Relaxed structures: W2Mo2S5Se3

In W2Mo2S5Se3, every Mo atom was replaced by V, Hf or Re. Each began in the structure of W2Mo2S5Se3, and the atoms and the lattice relaxed within its symmetry.

W2Mo2S5Se3 (P3m1), relaxed in PBE+D3(BJ) (VASP):
{"group": "P3m1", "cell": {"a": 3.196, "c": 24.74}, "sites": [["Mo", "1a", 0, 0, 0.1256], ["Mo", "1a", 0, 0, 0.6206], ["S", "1a", 0, 0, 0.3147], ["S", "1a", 0, 0, 0.4409], ["S", "1a", 0, 0, 0.8104], ["S", "1a", 0, 0, 0.9366], ["S", "1b", "1/3", "2/3", 0.5586], ["Se", "1b", "1/3", "2/3", 0.0567], ["Se", "1b", "1/3", "2/3", 0.1946], ["Se", "1b", "1/3", "2/3", 0.69], ["W", "1b", "1/3", "2/3", 0.3778], ["W", "1b", "1/3", "2/3", 0.8735]]}

W2Re2S5Se3 (P3m1), unstable to distortion according to a learned potential, relaxed in PBE+D3(BJ) (VASP):
{"group": "P3m1", "cell": {"a": 3.148, "c": 25.078}, "sites": [["Re", "1a", 0, 0, 0.1257], ["Re", "1a", 0, 0, 0.6181], ["S", "1a", 0, 0, 0.3153], ["S", "1a", 0, 0, 0.4413], ["S", "1a", 0, 0, 0.8103], ["S", "1a", 0, 0, 0.9363], ["S", "1b", "1/3", "2/3", 0.558], ["Se", "1b", "1/3", "2/3", 0.0554], ["Se", "1b", "1/3", "2/3", 0.1963], ["Se", "1b", "1/3", "2/3", 0.6916], ["W", "1b", "1/3", "2/3", 0.3783], ["W", "1b", "1/3", "2/3", 0.8733]]}

W2Hf2S5Se3 (P3m1), held on the lattice of W2Mo2S5Se3, relaxed in PBE+D3(BJ) (VASP):
{"group": "P3m1", "cell": {"a": 3.196, "c": 24.748}, "sites": [["Hf", "1a", 0, 0, 0.126], ["Hf", "1a", 0, 0, 0.6182], ["S", "1a", 0, 0, 0.3155], ["S", "1a", 0, 0, 0.4411], ["S", "1a", 0, 0, 0.8107], ["S", "1a", 0, 0, 0.9365], ["S", "1b", "1/3", "2/3", 0.553], ["Se", "1b", "1/3", "2/3", 0.0513], ["Se", "1b", "1/3", "2/3", 0.2007], ["Se", "1b", "1/3", "2/3", 0.695], ["W", "1b", "1/3", "2/3", 0.3783], ["W", "1b", "1/3", "2/3", 0.8737]]}
